Relaxed structures: PbTiO3

The amount of V in PbTiO3 was varied, by putting it in place of one Ti atom in cells of 60, 40 and 20 atoms. In each cell the atoms and the lattice relaxed.

PbTiO3 (P4mm), relaxed in OFR2 (VASP) (doubtful: it relaxed to a cell whose proportions differ from the given one's by over 8%):
{"group": "P4mm", "cell": {"a": 3.868, "c": 4.247}, "sites": [["O", "1b", 0.5, 0.5, 0.884], ["O", "2c", 0, 0.5, 0.3797], ["Pb", "1a", 0, 0, 0.0077], ["Ti", "1b", 0.5, 0.5, 0.4677]]}

PbTiO3 (P4mm), relaxed in B1WC (VASP) (doubtful: it relaxed to a cell whose proportions differ from the given one's by over 8%):
{"group": "P4mm", "cell": {"a": 3.859, "c": 4.149}, "sites": [["O", "1b", 0.5, 0.5, 0.8888], ["O", "2c", 0, 0.5, 0.3827], ["Pb", "1a", 0, 0, 0.001], ["Ti", "1b", 0.5, 0.5, 0.4635]]}

V substituting for Ti in PbTiO3 (P4mm), 8.33% V, spin-polarized, relaxed in HSE06 (our DFT code):
60
Lattice="-3.8035 7.6068 -4.7088 -7.6068 3.8035 4.7088 3.8036 3.8036 9.418" pbc="T T T"
Pb -3.793 7.617 -4.5
O -1.907 5.721 -0.719
O -5.689 9.503 -0.719
Pb -3.792 3.795 0.202
Pb -7.616 7.618 0.202
Pb -3.821 7.589 0.212
O 0.013 1.902 1.736
O -3.803 5.706 1.748
O -5.704 7.607 1.748
O -9.508 11.423 1.736
O -1.902 3.806 1.75
O -1.901 7.61 1.754
O -7.604 9.509 1.75
O -3.801 9.509 1.754
Ti -1.887 1.902 2.278
Ti -5.705 5.705 2.274
Ti -1.899 5.707 2.279
Ti -9.509 9.523 2.278
Ti -5.704 9.512 2.279
Ti -1.902 9.509 2.295
O -5.705 5.705 3.987
O -1.894 5.701 3.995
O -5.709 9.516 3.995
O -1.902 9.508 4.008
Pb -3.819 3.815 4.917
Pb -0.024 3.826 4.926
Pb -7.596 7.591 4.917
Pb -3.813 7.597 4.92
Pb -0.003 7.615 4.916
Pb -7.584 11.386 4.926
Pb -3.796 11.408 4.916
O -3.817 5.705 6.449
O -5.706 7.593 6.449
O -1.9 3.805 6.459
O 1.901 3.801 6.462
O -0.007 5.705 6.46
O -1.902 7.608 6.465
O -7.605 9.51 6.459
O -3.802 9.508 6.465
O -0.001 9.509 6.462
O -5.705 11.404 6.46
O -1.902 11.41 6.462
O -7.609 13.311 6.462
V -5.706 5.704 7.001
Ti -1.921 5.71 6.99
Ti 1.896 5.707 6.986
Ti -5.7 9.489 6.99
Ti -1.9 9.51 6.99
Ti -5.703 13.306 6.986
O -5.707 5.703 8.635
O -1.913 5.706 8.703
O 1.895 5.708 8.701
O -5.704 9.497 8.703
O -1.899 9.511 8.708
O -5.702 13.306 8.701
Pb -3.786 7.624 9.635
O 0.003 5.704 11.17
O -1.902 7.606 11.165
O -3.804 9.508 11.165
O -5.706 11.413 11.17

V substituting for Ti in PbTiO3 (P4mm), 8.33% V, spin-polarized, relaxed in PBEsol (our DFT code) (doubtful: it relaxed to a cell whose proportions differ from the given one's by over 8%):
60
Lattice="-3.8522 7.7044 -4.2881 -7.7044 3.8522 4.2881 3.8519 3.8519 8.576" pbc="T T T"
Pb -3.843 7.714 -4.237
O -1.925 5.792 -0.519
O -5.764 9.632 -0.519
Pb -3.846 3.846 0.042
Pb -7.71 7.71 0.042
Pb -3.873 7.684 0.049
O 0.025 1.928 1.623
O -1.928 3.859 1.62
O -3.853 5.782 1.618
O -5.775 7.704 1.618
O -1.928 7.714 1.621
O -7.697 9.628 1.62
O -3.842 9.629 1.621
O -9.629 11.581 1.623
Ti -1.903 1.928 2.01
Ti -5.778 5.779 2.01
Ti -1.924 5.78 2.012
Ti -5.776 9.633 2.012
Ti -9.629 9.654 2.01
Ti -1.926 9.63 2.051
O -5.776 5.78 3.768
O -1.932 5.774 3.775
O -5.782 9.625 3.775
O -1.928 9.629 3.803
Pb -3.859 3.855 4.332
Pb -0.024 3.875 4.349
Pb -7.702 7.698 4.332
Pb -3.862 7.695 4.339
Pb 0.006 7.701 4.345
Pb -7.681 11.533 4.349
Pb -3.856 11.563 4.345
O -1.923 3.849 5.913
O 1.926 3.844 5.912
O -3.878 5.776 5.914
O -0.007 5.775 5.919
O -5.78 7.679 5.914
O -1.927 7.703 5.917
O -7.707 9.634 5.913
O -3.854 9.63 5.917
O 0.001 9.63 5.913
O -5.781 11.55 5.919
O -1.927 11.558 5.913
O -7.713 13.483 5.912
V -5.779 5.777 6.315
Ti -1.957 5.783 6.305
Ti 1.92 5.779 6.302
Ti -5.774 9.6 6.305
Ti -1.925 9.632 6.296
Ti -5.777 13.476 6.302
O -5.779 5.778 7.979
O -1.939 5.776 8.064
O 1.933 5.78 8.063
O -5.78 9.617 8.064
O -1.925 9.631 8.061
O -5.776 13.489 8.063
Pb -3.832 7.724 8.633
O 0.002 5.779 10.203
O -1.928 7.703 10.197
O -3.853 9.628 10.197
O -5.777 11.558 10.203

V substituting for Ti in PbTiO3 (P4mm), 8.33% V, spin-polarized, relaxed in r2SCAN (our DFT code):
60
Lattice="-3.8364 7.6723 -4.5079 -7.6723 3.8364 4.5079 3.8365 3.8365 9.0164" pbc="T T T"
Pb -3.825 7.684 -4.377
O -1.92 5.768 -0.615
O -5.741 9.589 -0.615
Pb -3.825 3.828 0.121
Pb -7.681 7.683 0.121
Pb -3.854 7.655 0.13
O 0.017 1.919 1.679
O -1.919 3.84 1.685
O -3.836 5.756 1.68
O -5.752 7.673 1.68
O -1.918 7.678 1.687
O -7.668 9.59 1.685
O -3.83 9.59 1.687
O -9.59 11.525 1.679
Ti -5.755 5.754 2.147
Ti -1.901 1.919 2.156
Ti -1.916 5.757 2.155
Ti -9.589 9.608 2.156
Ti -5.752 9.593 2.155
Ti -1.918 9.591 2.18
O -5.754 5.755 3.885
O -1.916 5.75 3.896
O -5.758 9.593 3.896
O -1.919 9.59 3.918
Pb -3.851 3.846 4.636
Pb -0.025 3.86 4.646
Pb -7.662 7.658 4.636
Pb -3.847 7.662 4.64
Pb 0 7.678 4.638
Pb -7.649 11.484 4.646
Pb -3.831 11.509 4.638
O -1.915 3.836 6.194
O 1.918 3.832 6.196
O -3.853 5.753 6.191
O -0.006 5.753 6.198
O -5.755 7.655 6.191
O -1.918 7.673 6.199
O -7.672 9.593 6.194
O -3.836 9.59 6.199
O 0 9.59 6.197
O -5.755 11.502 6.198
O -1.918 11.509 6.197
O -7.677 13.426 6.196
V -5.755 5.753 6.687
Ti -1.941 5.759 6.668
Ti 1.913 5.756 6.663
Ti -5.749 9.567 6.668
Ti -1.917 9.592 6.663
Ti -5.753 13.422 6.663
O -5.756 5.753 8.341
O -1.929 5.755 8.406
O 1.918 5.757 8.403
O -5.754 9.579 8.406
O -1.917 9.592 8.407
O -5.752 13.427 8.403
Pb -3.818 7.691 9.151
O 0.003 5.755 10.704
O -1.919 7.671 10.697
O -3.837 9.59 10.697
O -5.754 11.512 10.704

V substituting for Ti in PbTiO3 (P4mm), 8.33% V, spin-polarized, relaxed in r2SCAN+rVV10 (our DFT code) (doubtful: it relaxed to a cell whose proportions differ from the given one's by over 8%):
60
Lattice="-3.8687 7.7381 -4.2333 -7.7381 3.8687 4.2333 3.8683 3.8683 8.4657" pbc="T T T"
Pb -3.855 7.752 -4.194
O -1.936 5.817 -0.494
O -5.79 9.671 -0.494
Pb -3.861 3.862 0.026
Pb -7.745 7.746 0.026
Pb -3.888 7.719 0.032
O 0.013 1.935 1.599
O -1.937 3.875 1.608
O -3.87 5.807 1.606
O -5.8 7.737 1.606
O -1.936 7.747 1.602
O -7.732 9.67 1.608
O -3.859 9.671 1.602
O -9.672 11.62 1.599
Ti -1.917 1.936 1.978
Ti -5.804 5.803 1.976
Ti -1.933 5.807 1.975
Ti -9.671 9.69 1.978
Ti -5.8 9.674 1.975
Ti -1.935 9.672 2.013
O -5.803 5.803 3.738
O -1.933 5.804 3.74
O -5.803 9.673 3.74
O -1.938 9.669 3.767
Pb -3.882 3.876 4.266
Pb -0.025 3.89 4.272
Pb -7.731 7.725 4.266
Pb -3.884 7.723 4.271
Pb 0.005 7.736 4.27
Pb -7.717 11.582 4.272
Pb -3.871 11.612 4.27
O -1.928 3.867 5.841
O 1.933 3.86 5.838
O -3.883 5.801 5.837
O -0.005 5.801 5.844
O -5.806 7.724 5.837
O -1.934 7.737 5.848
O -7.74 9.679 5.841
O -3.87 9.673 5.848
O 0 9.67 5.847
O -5.806 11.602 5.844
O -1.937 11.607 5.847
O -7.747 13.54 5.838
V -5.805 5.802 6.232
Ti -1.958 5.808 6.214
Ti 1.929 5.803 6.21
Ti -5.799 9.649 6.214
Ti -1.934 9.673 6.208
Ti -5.804 13.536 6.21
O -5.806 5.801 7.899
O -1.942 5.803 7.976
O 1.935 5.804 7.973
O -5.804 9.665 7.976
O -1.936 9.671 7.975
O -5.803 13.542 7.973
Pb -3.851 7.756 8.505
O 0 5.803 10.077
O -1.938 7.736 10.072
O -3.87 9.669 10.072
O -5.804 11.607 10.077

V substituting for Ti in PbTiO3 (P4mm), 12.5% V, spin-polarized, relaxed in HSE06 (our DFT code):
{"group": "I4mm", "cell": {"a": 10.752, "c": 9.44}, "sites": [["O", "2a", 0, 0, 0.0761], ["O", "2a", 0, 0, 0.5833], ["O", "4b", 0, 0.5, 0.0757], ["O", "8c", 0.1242, 0.1242, 0.8152], ["O", "8c", 0.125, 0.125, 0.3144], ["O", "8c", 0.2496, 0.2496, 0.5766], ["O", "16e", 0.1248, 0.3751, 0.314], ["Pb", "8d", 0, 0.248, 0.9775], ["Pb", "8d", 0, 0.2528, 0.4766], ["Ti", "2a", 0, 0, 0.2577], ["Ti", "4b", 0, 0.5, 0.2573], ["Ti", "8c", 0.2493, 0.2493, 0.758], ["V", "2a", 0, 0, 0.7563]]}

V substituting for Ti in PbTiO3 (P4mm), 12.5% V, spin-polarized, relaxed in PBEsol (our DFT code) (doubtful: it relaxed to a cell whose proportions differ from the given one's by over 8%):
{"group": "I4mm", "cell": {"a": 10.882, "c": 8.612}, "sites": [["O", "2a", 0, 0, 0.3195], ["O", "2a", 0, 0, 0.8088], ["O", "4b", 0, 0.5, 0.3101], ["O", "8c", 0.1236, 0.1236, 0.56], ["O", "8c", 0.1248, 0.1248, 0.0618], ["O", "8c", 0.2496, 0.2496, 0.8108], ["O", "16e", 0.1248, 0.375, 0.061], ["Pb", "8d", 0, 0.249, 0.7435], ["Pb", "8d", 0, 0.2524, 0.2425], ["Ti", "2a", 0, 0, 0.0124], ["Ti", "4b", 0, 0.5, 0.0145], ["Ti", "8c", 0.2489, 0.2489, 0.5149], ["V", "2a", 0, 0, 0.5128]]}

V substituting for Ti in PbTiO3 (P4mm), 12.5% V, spin-polarized, relaxed in r2SCAN (our DFT code):
{"group": "I4mm", "cell": {"a": 10.841, "c": 9.044}, "sites": [["O", "2a", 0, 0, 0.0682], ["O", "2a", 0, 0, 0.5747], ["O", "4b", 0, 0.5, 0.0678], ["O", "8c", 0.124, 0.124, 0.8131], ["O", "8c", 0.125, 0.125, 0.3139], ["O", "8c", 0.2499, 0.2499, 0.0686], ["O", "16e", 0.1248, 0.375, 0.3131], ["Pb", "8d", 0, 0.248, 0.985], ["Pb", "8d", 0, 0.2528, 0.4846], ["Ti", "2a", 0, 0, 0.2603], ["Ti", "4b", 0, 0.5, 0.2601], ["Ti", "8c", 0.2492, 0.2492, 0.7608], ["V", "2a", 0, 0, 0.7576]]}

V substituting for Ti in PbTiO3 (P4mm), 12.5% V, spin-polarized, relaxed in r2SCAN+rVV10 (our DFT code) (doubtful: it relaxed to a cell whose proportions differ from the given one's by over 8%):
{"group": "I4mm", "cell": {"a": 10.935, "c": 8.485}, "sites": [["O", "2a", 0, 0, 0.4332], ["O", "2a", 0, 0, 0.9434], ["O", "4b", 0, 0.5, 0.442], ["O", "8c", 0.1243, 0.1243, 0.1897], ["O", "8c", 0.1247, 0.1247, 0.6889], ["O", "8c", 0.2498, 0.2498, 0.9413], ["O", "16e", 0.1247, 0.3749, 0.6898], ["Pb", "8d", 0, 0.2486, 0.0048], ["Pb", "8d", 0, 0.2525, 0.5051], ["Ti", "2a", 0, 0, 0.7365], ["Ti", "4b", 0, 0.5, 0.2344], ["Ti", "8c", 0.2491, 0.2491, 0.2338], ["V", "2a", 0, 0, 0.2366]]}

V substituting for Ti in PbTiO3 (P4mm), 25% V, spin-polarized, relaxed in HSE06 (our DFT code):
{"group": "I4mm", "cell": {"a": 7.592, "c": 9.501}, "sites": [["O", "2a", 0, 0, 0.3259], ["O", "2a", 0, 0, 0.834], ["O", "4b", 0, 0.5, 0.3278], ["O", "8d", 0, 0.2485, 0.0656], ["O", "8d", 0, 0.2496, 0.564], ["Pb", "8c", 0.2469, 0.2469, 0.2252], ["Ti", "2a", 0, 0, 0.5068], ["Ti", "4b", 0, 0.5, 0.0078], ["V", "2a", 0, 0, 0.0055]]}

V substituting for Ti in PbTiO3 (P4mm), 25% V, spin-polarized, relaxed in PBEsol (our DFT code) (doubtful: it relaxed to a cell whose proportions differ from the given one's by over 8%):
{"group": "I4mm", "cell": {"a": 7.659, "c": 8.776}, "sites": [["O", "2a", 0, 0, 0.3123], ["O", "2a", 0, 0, 0.8201], ["O", "4b", 0, 0.5, 0.3138], ["O", "8d", 0, 0.2473, 0.0615], ["O", "8d", 0, 0.2493, 0.5629], ["Pb", "8c", 0.2466, 0.2466, 0.2392], ["Ti", "2a", 0, 0, 0.5122], ["Ti", "4b", 0, 0.5, 0.0134], ["V", "2a", 0, 0, 0.0093]]}

V substituting for Ti in PbTiO3 (P4mm), 25% V, spin-polarized, relaxed in r2SCAN (our DFT code):
{"group": "I4mm", "cell": {"a": 7.649, "c": 9.12}, "sites": [["O", "2a", 0, 0, 0.3189], ["O", "2a", 0, 0, 0.8252], ["O", "4b", 0, 0.5, 0.32], ["O", "8d", 0, 0.2481, 0.0639], ["O", "8d", 0, 0.2495, 0.5638], ["Pb", "8c", 0.2465, 0.2465, 0.2327], ["Ti", "2a", 0, 0, 0.5098], ["Ti", "4b", 0, 0.5, 0.0103], ["V", "2a", 0, 0, 0.0062]]}

V substituting for Ti in PbTiO3 (P4mm), 25% V, spin-polarized, relaxed in OFR2 (VASP) (doubtful: it relaxed to a cell whose proportions differ from the given one's by over 8%):
{"group": "I4mm", "cell": {"a": 7.683, "c": 8.708}, "sites": [["O", "2a", 0, 0, 0.3106], ["O", "2a", 0, 0, 0.8177], ["O", "4b", 0, 0.5, 0.3122], ["O", "8d", 0, 0.2481, 0.062], ["O", "8d", 0, 0.2492, 0.5626], ["Pb", "8c", 0.2465, 0.2465, 0.2402], ["Ti", "2a", 0, 0, 0.5129], ["Ti", "4b", 0, 0.5, 0.0141], ["V", "2a", 0, 0, 0.0095]]}

V substituting for Ti in PbTiO3 (P4mm), 25% V, spin-polarized, relaxed in r2SCAN+rVV10 (our DFT code) (doubtful: it relaxed to a cell whose proportions differ from the given one's by over 8%):
{"group": "I4mm", "cell": {"a": 7.707, "c": 8.59}, "sites": [["O", "2a", 0, 0, 0.3091], ["O", "2a", 0, 0, 0.8168], ["O", "4b", 0, 0.5, 0.3108], ["O", "8d", 0, 0.2484, 0.0615], ["O", "8d", 0, 0.2491, 0.5616], ["Pb", "8c", 0.2465, 0.2465, 0.2421], ["Ti", "2a", 0, 0, 0.5135], ["Ti", "4b", 0, 0.5, 0.015], ["V", "2a", 0, 0, 0.0104]]}

V substituting for Ti in PbTiO3 (P4mm), 25% V, spin-polarized, relaxed in B1WC (VASP) (doubtful: it relaxed to a cell whose proportions differ from the given one's by over 8%):
{"group": "I4mm", "cell": {"a": 7.656, "c": 8.587}, "sites": [["O", "2a", 0, 0, 0.3096], ["O", "2a", 0, 0, 0.8173], ["O", "4b", 0, 0.5, 0.3114], ["O", "8d", 0, 0.2486, 0.0618], ["O", "8d", 0, 0.2492, 0.5617], ["Pb", "8c", 0.2466, 0.2466, 0.2414], ["Ti", "2a", 0, 0, 0.5133], ["Ti", "4b", 0, 0.5, 0.0147], ["V", "2a", 0, 0, 0.0103]]}
